Relaxed structures: GaBN2

In GaBN2, every Ga atom was replaced by Sc or In. Each began in the structure of GaBN2, and the atoms and the lattice relaxed within its symmetry.

ScBN2 (Pmm2), held on the lattice of GaBN2, relaxed in r2SCAN+rVV10 (VASP):
{"group": "Pmm2", "cell": {"a": 2.776, "b": 6.336, "c": 5.06}, "sites": [["B", "1b", 0, 0.5, 0.7251], ["B", "1c", 0.5, 0, 0.441], ["N", "1a", 0, 0, 0.5514], ["N", "1b", 0, 0.5, 0.4574], ["N", "1c", 0.5, 0, 0.1676], ["N", "1d", 0.5, 0.5, 0.8434], ["Sc", "1a", 0, 0, 0.9242], ["Sc", "1d", 0.5, 0.5, 0.2232]]}

ScBN2 (Pmm2), held on the lattice of GaBN2, relaxed in rev-vdW-DF2 (VASP):
{"group": "Pmm2", "cell": {"a": 2.787, "b": 6.449, "c": 5.077}, "sites": [["B", "1b", 0, 0.5, 0.7221], ["B", "1c", 0.5, 0, 0.445], ["N", "1a", 0, 0, 0.555], ["N", "1b", 0, 0.5, 0.4536], ["N", "1c", 0.5, 0, 0.1712], ["N", "1d", 0.5, 0.5, 0.8393], ["Sc", "1a", 0, 0, 0.9285], ["Sc", "1d", 0.5, 0.5, 0.2185]]}
